Relaxed structures: GeSiC

A uniaxial stress strained GeSiC along [100]. Positive strain is tensile. Indices refer to the conventional cell of the ordered crystal (Imm2). On the tetragonal axes of the simpler crystal in which Si and Ge aren't told apart, [100] is of the type <100>. The atoms and the rest of the lattice relaxed, so that the only stress is the imposed one.

GeSiC (Imm2), relaxed in r2SCAN (our DFT code):
{"group": "Imm2", "cell": {"a": 3.393, "b": 3.426, "c": 14.692}, "sites": [["C", "2b", 0, 0.5, 0.3227], ["C", "2b", 0, 0.5, 0.673], ["Ge", "2a", 0, 0, 0.3985], ["Ge", "2a", 0, 0, 0.7486], ["Si", "2a", 0, 0, 0.1038], ["Si", "2b", 0, 0.5, 0.0034]]}

GeSiC (Imm2), relaxed in vdW-DF3-opt2 (Quantum ESPRESSO):
{"group": "Imm2", "cell": {"a": 3.399, "b": 3.439, "c": 14.75}, "sites": [["C", "2b", 0, 0.5, 0.3228], ["C", "2b", 0, 0.5, 0.6727], ["Ge", "2a", 0, 0, 0.3985], ["Ge", "2a", 0, 0, 0.7485], ["Si", "2a", 0, 0, 0.1038], ["Si", "2b", 0, 0.5, 0.0036]]}

GeSiC (Imm2), relaxed in WC (GPAW):
{"group": "Imm2", "cell": {"a": 3.372, "b": 3.429, "c": 14.764}, "sites": [["C", "2b", 0, 0.5, 0.3227], ["C", "2b", 0, 0.5, 0.6728], ["Ge", "2a", 0, 0, 0.3976], ["Ge", "2a", 0, 0, 0.7481], ["Si", "2a", 0, 0, 0.1044], ["Si", "2b", 0, 0.5, 0.0045]]}

GeSiC (Imm2), relaxed in r2SCAN+rVV10 (our DFT code):
{"group": "Imm2", "cell": {"a": 3.386, "b": 3.42, "c": 14.667}, "sites": [["C", "2b", 0, 0.5, 0.3226], ["C", "2b", 0, 0.5, 0.6731], ["Ge", "2a", 0, 0, 0.3984], ["Ge", "2a", 0, 0, 0.7486], ["Si", "2a", 0, 0, 0.1039], ["Si", "2b", 0, 0.5, 0.0034]]}

GeSiC (Imm2), relaxed in HSE06 (our DFT code):
{"group": "Imm2", "cell": {"a": 3.386, "b": 3.419, "c": 14.678}, "sites": [["C", "2b", 0, 0.5, 0.3226], ["C", "2b", 0, 0.5, 0.6732], ["Ge", "2a", 0, 0, 0.3982], ["Ge", "2a", 0, 0, 0.7485], ["Si", "2a", 0, 0, 0.104], ["Si", "2b", 0, 0.5, 0.0034]]}

GeSiC (Imm2), relaxed in HSE12 (our DFT code):
{"group": "Imm2", "cell": {"a": 3.38, "b": 3.413, "c": 14.655}, "sites": [["C", "2b", 0, 0.5, 0.3226], ["C", "2b", 0, 0.5, 0.6733], ["Ge", "2a", 0, 0, 0.3981], ["Ge", "2a", 0, 0, 0.7486], ["Si", "2a", 0, 0, 0.1041], ["Si", "2b", 0, 0.5, 0.0034]]}

GeSiC (Imm2), relaxed in optB88-vdW (CP2K):
{"group": "Imm2", "cell": {"a": 3.42, "b": 3.467, "c": 14.829}, "sites": [["C", "2a", 0, 0, 0.3232], ["C", "2a", 0, 0, 0.6718], ["Ge", "2b", 0, 0.5, 0.3998], ["Ge", "2b", 0, 0.5, 0.7483], ["Si", "2a", 0, 0, 0.0042], ["Si", "2b", 0, 0.5, 0.1028]]}

GeSiC (Imm2), -3% uniaxial strain along [100], relaxed in r2SCAN (our DFT code):
{"group": "Imm2", "cell": {"a": 3.291, "b": 3.436, "c": 14.866}, "sites": [["C", "2b", 0, 0.5, 0.3233], ["C", "2b", 0, 0.5, 0.6732], ["Ge", "2a", 0, 0, 0.397], ["Ge", "2a", 0, 0, 0.7478], ["Si", "2a", 0, 0, 0.1037], ["Si", "2b", 0, 0.5, 0.005]]}

GeSiC (Imm2), -3% uniaxial strain along [100], relaxed in PBEsol (our DFT code):
{"group": "Imm2", "cell": {"a": 3.267, "b": 3.434, "c": 14.956}, "sites": [["C", "2b", 0, 0.5, 0.3233], ["C", "2b", 0, 0.5, 0.6737], ["Ge", "2a", 0, 0, 0.3951], ["Ge", "2a", 0, 0, 0.7473], ["Si", "2a", 0, 0, 0.1046], ["Si", "2b", 0, 0.5, 0.006]]}

GeSiC (Imm2), -3% uniaxial strain along [100], relaxed in vdW-DF3-opt2 (Quantum ESPRESSO):
{"group": "Imm2", "cell": {"a": 3.297, "b": 3.455, "c": 14.972}, "sites": [["C", "2a", 0, 0, 0.3234], ["C", "2a", 0, 0, 0.6732], ["Ge", "2b", 0, 0.5, 0.3961], ["Ge", "2b", 0, 0.5, 0.7476], ["Si", "2a", 0, 0, 0.0057], ["Si", "2b", 0, 0.5, 0.104]]}

GeSiC (Imm2), -3% uniaxial strain along [100], relaxed in WC (GPAW):
{"group": "Imm2", "cell": {"a": 3.268, "b": 3.445, "c": 14.991}, "sites": [["C", "2b", 0, 0.5, 0.3234], ["C", "2b", 0, 0.5, 0.6734], ["Ge", "2a", 0, 0, 0.3953], ["Ge", "2a", 0, 0, 0.7472], ["Si", "2a", 0, 0, 0.1044], ["Si", "2b", 0, 0.5, 0.0063]]}

GeSiC (Imm2), -3% uniaxial strain along [100], relaxed in r2SCAN+rVV10 (our DFT code):
{"group": "Imm2", "cell": {"a": 3.284, "b": 3.428, "c": 14.858}, "sites": [["C", "2a", 0, 0, 0.3233], ["C", "2a", 0, 0, 0.6733], ["Ge", "2b", 0, 0.5, 0.3967], ["Ge", "2b", 0, 0.5, 0.7477], ["Si", "2a", 0, 0, 0.0051], ["Si", "2b", 0, 0.5, 0.1039]]}

GeSiC (Imm2), -3% uniaxial strain along [100], relaxed in HSE06 (our DFT code):
{"group": "Imm2", "cell": {"a": 3.285, "b": 3.423, "c": 14.837}, "sites": [["C", "2a", 0, 0, 0.3232], ["C", "2a", 0, 0, 0.6733], ["Ge", "2b", 0, 0.5, 0.3971], ["Ge", "2b", 0, 0.5, 0.748], ["Si", "2a", 0, 0, 0.0046], ["Si", "2b", 0, 0.5, 0.1038]]}

GeSiC (Imm2), -3% uniaxial strain along [100], relaxed in HSE12 (our DFT code):
{"group": "Imm2", "cell": {"a": 3.279, "b": 3.413, "c": 14.804}, "sites": [["C", "2b", 0, 0.5, 0.3232], ["C", "2b", 0, 0.5, 0.6734], ["Ge", "2a", 0, 0, 0.3974], ["Ge", "2a", 0, 0, 0.7482], ["Si", "2a", 0, 0, 0.1036], ["Si", "2b", 0, 0.5, 0.0042]]}

GeSiC (Imm2), -3% uniaxial strain along [100], relaxed in optB88-vdW (CP2K):
{"group": "Imm2", "cell": {"a": 3.318, "b": 3.477, "c": 14.988}, "sites": [["C", "2a", 0, 0, 0.3236], ["C", "2a", 0, 0, 0.6719], ["Ge", "2b", 0, 0.5, 0.3984], ["Ge", "2b", 0, 0.5, 0.7477], ["Si", "2a", 0, 0, 0.0057], ["Si", "2b", 0, 0.5, 0.1027]]}

GeSiC (Imm2), -1.5% uniaxial strain along [100], relaxed in r2SCAN (our DFT code):
{"group": "Imm2", "cell": {"a": 3.341, "b": 3.428, "c": 14.768}, "sites": [["C", "2b", 0, 0.5, 0.323], ["C", "2b", 0, 0.5, 0.673], ["Ge", "2a", 0, 0, 0.3981], ["Ge", "2a", 0, 0, 0.7483], ["Si", "2a", 0, 0, 0.1036], ["Si", "2b", 0, 0.5, 0.0039]]}

GeSiC (Imm2), -1.5% uniaxial strain along [100], relaxed in PBEsol (our DFT code):
{"group": "Imm2", "cell": {"a": 3.317, "b": 3.426, "c": 14.862}, "sites": [["C", "2b", 0, 0.5, 0.3229], ["C", "2b", 0, 0.5, 0.6733], ["Ge", "2a", 0, 0, 0.3961], ["Ge", "2a", 0, 0, 0.7476], ["Si", "2a", 0, 0, 0.1047], ["Si", "2b", 0, 0.5, 0.0053]]}

GeSiC (Imm2), -1.5% uniaxial strain along [100], relaxed in vdW-DF3-opt2 (Quantum ESPRESSO):
{"group": "Imm2", "cell": {"a": 3.348, "b": 3.444, "c": 14.837}, "sites": [["C", "2b", 0, 0.5, 0.3231], ["C", "2b", 0, 0.5, 0.6729], ["Ge", "2a", 0, 0, 0.3978], ["Ge", "2a", 0, 0, 0.7481], ["Si", "2a", 0, 0, 0.1037], ["Si", "2b", 0, 0.5, 0.0043]]}

GeSiC (Imm2), -1.5% uniaxial strain along [100], relaxed in WC (GPAW):
{"group": "Imm2", "cell": {"a": 3.318, "b": 3.437, "c": 14.898}, "sites": [["C", "2a", 0, 0, 0.323], ["C", "2a", 0, 0, 0.6731], ["Ge", "2b", 0, 0.5, 0.3962], ["Ge", "2b", 0, 0.5, 0.7475], ["Si", "2a", 0, 0, 0.0056], ["Si", "2b", 0, 0.5, 0.1045]]}

GeSiC (Imm2), -1.5% uniaxial strain along [100], relaxed in r2SCAN+rVV10 (our DFT code):
{"group": "Imm2", "cell": {"a": 3.335, "b": 3.421, "c": 14.746}, "sites": [["C", "2a", 0, 0, 0.323], ["C", "2a", 0, 0, 0.6731], ["Ge", "2b", 0, 0.5, 0.3979], ["Ge", "2b", 0, 0.5, 0.7483], ["Si", "2a", 0, 0, 0.0039], ["Si", "2b", 0, 0.5, 0.1037]]}

GeSiC (Imm2), -1.5% uniaxial strain along [100], relaxed in HSE06 (our DFT code):
{"group": "Imm2", "cell": {"a": 3.335, "b": 3.419, "c": 14.754}, "sites": [["C", "2a", 0, 0, 0.3229], ["C", "2a", 0, 0, 0.6732], ["Ge", "2b", 0, 0.5, 0.3979], ["Ge", "2b", 0, 0.5, 0.7484], ["Si", "2a", 0, 0, 0.0038], ["Si", "2b", 0, 0.5, 0.1038]]}

GeSiC (Imm2), -1.5% uniaxial strain along [100], relaxed in HSE12 (our DFT code):
{"group": "Imm2", "cell": {"a": 3.33, "b": 3.412, "c": 14.73}, "sites": [["C", "2b", 0, 0.5, 0.3229], ["C", "2b", 0, 0.5, 0.6733], ["Ge", "2a", 0, 0, 0.3978], ["Ge", "2a", 0, 0, 0.7484], ["Si", "2a", 0, 0, 0.1038], ["Si", "2b", 0, 0.5, 0.0037]]}

GeSiC (Imm2), -1.5% uniaxial strain along [100], relaxed in optB88-vdW (CP2K):
{"group": "Imm2", "cell": {"a": 3.37, "b": 3.469, "c": 14.897}, "sites": [["C", "2b", 0, 0.5, 0.3234], ["C", "2b", 0, 0.5, 0.6718], ["Ge", "2a", 0, 0, 0.3994], ["Ge", "2a", 0, 0, 0.7482], ["Si", "2a", 0, 0, 0.1026], ["Si", "2b", 0, 0.5, 0.0047]]}

GeSiC (Imm2), +1.5% uniaxial strain along [100], relaxed in r2SCAN (our DFT code):
{"group": "Imm2", "cell": {"a": 3.426, "b": 3.443, "c": 14.617}, "sites": [["C", "2b", 0, 0.5, 0.327], ["C", "2b", 0, 0.5, 0.6776], ["Ge", "2a", 0, 0, 0.1011], ["Ge", "2a", 0, 0, 0.7513], ["Si", "2a", 0, 0, 0.396], ["Si", "2b", 0, 0.5, 0.997]]}

GeSiC (Imm2), +1.5% uniaxial strain along [100], relaxed in PBEsol (our DFT code):
{"group": "Imm2", "cell": {"a": 3.418, "b": 3.418, "c": 14.632}, "sites": [["C", "2a", 0, 0, 0.327], ["C", "2a", 0, 0, 0.6777], ["Ge", "2b", 0, 0.5, 0.1019], ["Ge", "2b", 0, 0.5, 0.7515], ["Si", "2a", 0, 0, 0.9966], ["Si", "2b", 0, 0.5, 0.3953]]}

GeSiC (Imm2), +1.5% uniaxial strain along [100], relaxed in vdW-DF3-opt2 (Quantum ESPRESSO):
{"group": "Imm2", "cell": {"a": 3.438, "b": 3.45, "c": 14.672}, "sites": [["C", "2a", 0, 0, 0.3273], ["C", "2a", 0, 0, 0.6775], ["Ge", "2b", 0, 0.5, 0.1011], ["Ge", "2b", 0, 0.5, 0.7513], ["Si", "2a", 0, 0, 0.9969], ["Si", "2b", 0, 0.5, 0.396]]}

GeSiC (Imm2), +1.5% uniaxial strain along [100], relaxed in WC (GPAW):
{"group": "Imm2", "cell": {"a": 3.42, "b": 3.427, "c": 14.673}, "sites": [["C", "2b", 0, 0.5, 0.3224], ["C", "2b", 0, 0.5, 0.6728], ["Ge", "2a", 0, 0, 0.3982], ["Ge", "2a", 0, 0, 0.7484], ["Si", "2a", 0, 0, 0.1045], ["Si", "2b", 0, 0.5, 0.0038]]}

GeSiC (Imm2), +1.5% uniaxial strain along [100], relaxed in r2SCAN+rVV10 (our DFT code):
{"group": "Imm2", "cell": {"a": 3.419, "b": 3.437, "c": 14.59}, "sites": [["C", "2a", 0, 0, 0.3269], ["C", "2a", 0, 0, 0.6776], ["Ge", "2b", 0, 0.5, 0.1012], ["Ge", "2b", 0, 0.5, 0.7512], ["Si", "2a", 0, 0, 0.997], ["Si", "2b", 0, 0.5, 0.3959]]}

GeSiC (Imm2), +1.5% uniaxial strain along [100], relaxed in HSE06 (our DFT code):
{"group": "Imm2", "cell": {"a": 3.418, "b": 3.437, "c": 14.605}, "sites": [["C", "2a", 0, 0, 0.3269], ["C", "2a", 0, 0, 0.6777], ["Ge", "2b", 0, 0.5, 0.1015], ["Ge", "2b", 0, 0.5, 0.7513], ["Si", "2a", 0, 0, 0.9969], ["Si", "2b", 0, 0.5, 0.3957]]}

GeSiC (Imm2), +1.5% uniaxial strain along [100], relaxed in HSE12 (our DFT code):
{"group": "Imm2", "cell": {"a": 3.412, "b": 3.431, "c": 14.582}, "sites": [["C", "2b", 0, 0.5, 0.3268], ["C", "2b", 0, 0.5, 0.6777], ["Ge", "2a", 0, 0, 0.1016], ["Ge", "2a", 0, 0, 0.7513], ["Si", "2a", 0, 0, 0.3957], ["Si", "2b", 0, 0.5, 0.997]]}

GeSiC (Imm2), +1.5% uniaxial strain along [100], relaxed in optB88-vdW (CP2K):
{"group": "Imm2", "cell": {"a": 3.467, "b": 3.472, "c": 14.759}, "sites": [["C", "2b", 0, 0.5, 0.3283], ["C", "2b", 0, 0.5, 0.677], ["Ge", "2a", 0, 0, 0.0999], ["Ge", "2a", 0, 0, 0.7515], ["Si", "2a", 0, 0, 0.3971], ["Si", "2b", 0, 0.5, 0.9962]]}

GeSiC (Imm2), +3% uniaxial strain along [100], relaxed in r2SCAN (our DFT code):
{"group": "Imm2", "cell": {"a": 3.424, "b": 3.494, "c": 14.544}, "sites": [["C", "2b", 0, 0.5, 0.3271], ["C", "2b", 0, 0.5, 0.6779], ["Ge", "2a", 0, 0, 0.1008], ["Ge", "2a", 0, 0, 0.7512], ["Si", "2a", 0, 0, 0.3958], ["Si", "2b", 0, 0.5, 0.9974]]}

GeSiC (Imm2), +3% uniaxial strain along [100], relaxed in PBEsol (our DFT code):
{"group": "Imm2", "cell": {"a": 3.413, "b": 3.469, "c": 14.552}, "sites": [["C", "2a", 0, 0, 0.3271], ["C", "2a", 0, 0, 0.678], ["Ge", "2b", 0, 0.5, 0.1015], ["Ge", "2b", 0, 0.5, 0.7513], ["Si", "2a", 0, 0, 0.9972], ["Si", "2b", 0, 0.5, 0.395]]}

GeSiC (Imm2), +3% uniaxial strain along [100], relaxed in vdW-DF3-opt2 (Quantum ESPRESSO):
{"group": "Imm2", "cell": {"a": 3.435, "b": 3.501, "c": 14.595}, "sites": [["C", "2a", 0, 0, 0.3274], ["C", "2a", 0, 0, 0.6778], ["Ge", "2b", 0, 0.5, 0.1007], ["Ge", "2b", 0, 0.5, 0.7511], ["Si", "2a", 0, 0, 0.9973], ["Si", "2b", 0, 0.5, 0.3956]]}

GeSiC (Imm2), +3% uniaxial strain along [100], relaxed in WC (GPAW):
{"group": "Imm2", "cell": {"a": 3.423, "b": 3.47, "c": 14.589}, "sites": [["C", "2a", 0, 0, 0.3273], ["C", "2a", 0, 0, 0.678], ["Ge", "2b", 0, 0.5, 0.1014], ["Ge", "2b", 0, 0.5, 0.7514], ["Si", "2a", 0, 0, 0.9967], ["Si", "2b", 0, 0.5, 0.3952]]}

GeSiC (Imm2), +3% uniaxial strain along [100], relaxed in r2SCAN+rVV10 (our DFT code):
{"group": "Imm2", "cell": {"a": 3.418, "b": 3.488, "c": 14.514}, "sites": [["C", "2a", 0, 0, 0.327], ["C", "2a", 0, 0, 0.6779], ["Ge", "2b", 0, 0.5, 0.1009], ["Ge", "2b", 0, 0.5, 0.7511], ["Si", "2a", 0, 0, 0.9974], ["Si", "2b", 0, 0.5, 0.3956]]}

GeSiC (Imm2), +3% uniaxial strain along [100], relaxed in HSE06 (our DFT code):
{"group": "Imm2", "cell": {"a": 3.418, "b": 3.488, "c": 14.529}, "sites": [["C", "2a", 0, 0, 0.3269], ["C", "2a", 0, 0, 0.678], ["Ge", "2b", 0, 0.5, 0.1012], ["Ge", "2b", 0, 0.5, 0.7512], ["Si", "2a", 0, 0, 0.9972], ["Si", "2b", 0, 0.5, 0.3954]]}

GeSiC (Imm2), +3% uniaxial strain along [100], relaxed in HSE12 (our DFT code):
{"group": "Imm2", "cell": {"a": 3.411, "b": 3.482, "c": 14.507}, "sites": [["C", "2b", 0, 0.5, 0.3268], ["C", "2b", 0, 0.5, 0.678], ["Ge", "2a", 0, 0, 0.1013], ["Ge", "2a", 0, 0, 0.7512], ["Si", "2a", 0, 0, 0.3954], ["Si", "2b", 0, 0.5, 0.9973]]}

GeSiC (Imm2), +3% uniaxial strain along [100], relaxed in optB88-vdW (CP2K):
{"group": "Imm2", "cell": {"a": 3.466, "b": 3.523, "c": 14.691}, "sites": [["C", "2b", 0, 0.5, 0.3282], ["C", "2b", 0, 0.5, 0.6772], ["Ge", "2a", 0, 0, 0.0996], ["Ge", "2a", 0, 0, 0.7515], ["Si", "2a", 0, 0, 0.3969], ["Si", "2b", 0, 0.5, 0.9965]]}

GeSiC (Imm2), +3% uniaxial strain along [100], other dimensions held, relaxed in r2SCAN (our DFT code):
{"group": "Imm2", "cell": {"a": 3.427, "b": 3.494, "c": 14.691}, "sites": [["C", "2a", 0, 0, 0.3271], ["C", "2a", 0, 0, 0.6777], ["Ge", "2b", 0, 0.5, 0.1007], ["Ge", "2b", 0, 0.5, 0.7512], ["Si", "2a", 0, 0, 0.9973], ["Si", "2b", 0, 0.5, 0.396]]}

GeSiC (Imm2), +3% uniaxial strain along [100], other dimensions held, relaxed in PBEsol (our DFT code):
{"group": "Imm2", "cell": {"a": 3.42, "b": 3.469, "c": 14.727}, "sites": [["C", "2a", 0, 0, 0.3272], ["C", "2a", 0, 0, 0.6778], ["Ge", "2b", 0, 0.5, 0.1014], ["Ge", "2b", 0, 0.5, 0.7513], ["Si", "2a", 0, 0, 0.9971], ["Si", "2b", 0, 0.5, 0.3953]]}

GeSiC (Imm2), +3% uniaxial strain along [100], other dimensions held, relaxed in vdW-DF3-opt2 (Quantum ESPRESSO):
{"group": "Imm2", "cell": {"a": 3.439, "b": 3.501, "c": 14.749}, "sites": [["C", "2a", 0, 0, 0.3275], ["C", "2a", 0, 0, 0.6776], ["Ge", "2b", 0, 0.5, 0.1006], ["Ge", "2b", 0, 0.5, 0.7511], ["Si", "2a", 0, 0, 0.9973], ["Si", "2b", 0, 0.5, 0.3959]]}

GeSiC (Imm2), +3% uniaxial strain along [100], other dimensions held, relaxed in WC (GPAW):
{"group": "Imm2", "cell": {"a": 3.43, "b": 3.47, "c": 14.773}, "sites": [["C", "2b", 0, 0.5, 0.3274], ["C", "2b", 0, 0.5, 0.6777], ["Ge", "2a", 0, 0, 0.1013], ["Ge", "2a", 0, 0, 0.7514], ["Si", "2a", 0, 0, 0.3955], ["Si", "2b", 0, 0.5, 0.9967]]}

GeSiC (Imm2), +3% uniaxial strain along [100], other dimensions held, relaxed in r2SCAN+rVV10 (our DFT code):
{"group": "Imm2", "cell": {"a": 3.419, "b": 3.488, "c": 14.668}, "sites": [["C", "2b", 0, 0.5, 0.3271], ["C", "2b", 0, 0.5, 0.6777], ["Ge", "2a", 0, 0, 0.1008], ["Ge", "2a", 0, 0, 0.7511], ["Si", "2a", 0, 0, 0.3959], ["Si", "2b", 0, 0.5, 0.9974]]}

GeSiC (Imm2), +3% uniaxial strain along [100], other dimensions held, relaxed in HSE06 (our DFT code):
{"group": "Imm2", "cell": {"a": 3.419, "b": 3.488, "c": 14.681}, "sites": [["C", "2a", 0, 0, 0.327], ["C", "2a", 0, 0, 0.6778], ["Ge", "2b", 0, 0.5, 0.1011], ["Ge", "2b", 0, 0.5, 0.7512], ["Si", "2a", 0, 0, 0.9972], ["Si", "2b", 0, 0.5, 0.3957]]}

GeSiC (Imm2), +3% uniaxial strain along [100], other dimensions held, relaxed in HSE12 (our DFT code):
{"group": "Imm2", "cell": {"a": 3.412, "b": 3.482, "c": 14.656}, "sites": [["C", "2a", 0, 0, 0.3269], ["C", "2a", 0, 0, 0.6778], ["Ge", "2b", 0, 0.5, 0.1012], ["Ge", "2b", 0, 0.5, 0.7512], ["Si", "2a", 0, 0, 0.9973], ["Si", "2b", 0, 0.5, 0.3957]]}

GeSiC (Imm2), +3% uniaxial strain along [100], other dimensions held, relaxed in optB88-vdW (CP2K):
{"group": "Imm2", "cell": {"a": 3.467, "b": 3.523, "c": 14.828}, "sites": [["C", "2a", 0, 0, 0.3283], ["C", "2a", 0, 0, 0.6771], ["Ge", "2b", 0, 0.5, 0.0995], ["Ge", "2b", 0, 0.5, 0.7515], ["Si", "2a", 0, 0, 0.9965], ["Si", "2b", 0, 0.5, 0.3971]]}
